Monoclinic Pt7CoGeSn3 from first principles

The starting structure is that of Pt8Ga3Ge (Pm), with the Pt on one of its sites replaced by Co, and Ga replaced by Sn.

VASP relaxed the atoms and the lattice in PBE, with PBE PAW potentials (Co, Ge_d, Sn_d, Pt), a 520 eV cutoff, Gaussian smearing of 0.1 eV and 4×4×3 k-points along the computed cell's own vectors. The spins are collinear and spin–orbit coupling is left out, so no moment has an orbital part. An atom's moment is the part within a sphere round it, so the atoms' moments needn't add up to the cell's. In a test, such moments on V to Ni lay typically 0.2 to 0.4 μB from measured ordered moments. In a test, a search of spin orders like the one below ended with antiparallel spins for three in four known antiferromagnets, and with parallel ones for seven in eight ferromagnets.

Computing times, on virtual CPUs of a shared Intel Xeon server
Method | k-points | Work | Runs | Total CPU time
PBE (VASP) | 4×4×3 | 1 cell of 24 atoms, relaxed | 12 | 18 h
A total includes any relaxation, mostly from another method's geometry, and further runs for band edges, spin states, other properties or references, whose cells and meshes can differ.

The PBE formation energy is against the pure elements, each relaxed by the same method, and has no fitted corrections. In a test on known compounds, such values lay typically 0.05 eV per atom from measured enthalpies, and over 0.18 in one case of ten. It doesn't show whether the crystal is stable against other compounds.

Property | Method and value
Net spin moment of the 24-atom cell | PBE gives 0.00 μB
Formation energy | PBE gives −0.268 eV/atom
Volume | PBE gives 16.82 Å³ per atom

In PBE the state given has antiparallel spins that cancel, and no gap or one of under 0.1 eV. Its spins started with sizes of 2.5 μB on Co. The cell was doubled to hold this order. The crystal was first relaxed from a start with parallel spins, and two other patterns of signs were then tried at that geometry. The lower lay 2 meV per atom of Co below the first state, so it was relaxed in its turn and is the one given. The first had no atom with a moment of 0.1 μB or more, with a net moment of 0.01 μB for this cell. So small a difference leaves the true order open. The relaxation kept the symmetry of the atoms and their starting spins. Any distortions of under 0.02 Å were then averaged out.

The crystal is monoclinic (Pm). Its 24-atom cell in fractional coordinates:
a, b, c = 7.066, 7.066, 8.674 Å; α, β, γ = 91.63°, 91.63°, 68.83°
Co 0.3143 0.8143 0.5854
Co 0.8143 0.3143 0.5854
Ge 0.9056 0.9056 0.1086
Ge 0.4056 0.4056 0.1086
Sn 0.6512 0.6512 0.4128
Sn 0.3513 0.8513 0.8906
Sn 0.5946 0.0946 0.6011
Sn 0.1512 0.1512 0.4128
Sn 0.8513 0.3513 0.8906
Sn 0.0946 0.5946 0.6011
Pt 0.6917 0.6917 0.0833
Pt 0.9292 0.9292 0.4033
Pt 0.5911 0.0911 0.9428
Pt 0.7063 0.7063 0.7178
Pt 0.9579 0.9579 0.7705
Pt 0.5245 0.0245 0.2962
Pt 0.2824 0.7824 0.1876
Pt 0.1917 0.1917 0.0833
Pt 0.4292 0.4292 0.4033
Pt 0.0911 0.5911 0.9428
Pt 0.2063 0.2063 0.7178
Pt 0.4579 0.4579 0.7705
Pt 0.0245 0.5245 0.2962
Pt 0.7824 0.2824 0.1876

Spin moments in μB, in the same order of atoms:
PBE: 0.57 −0.57 0.00 0.00 0.00 0.00 0.01 0.00 0.00 −0.01 0.00 0.00 0.00 0.00 0.00 −0.01 0.00 0.00 0.00 0.00 0.00 0.00 0.01 0.00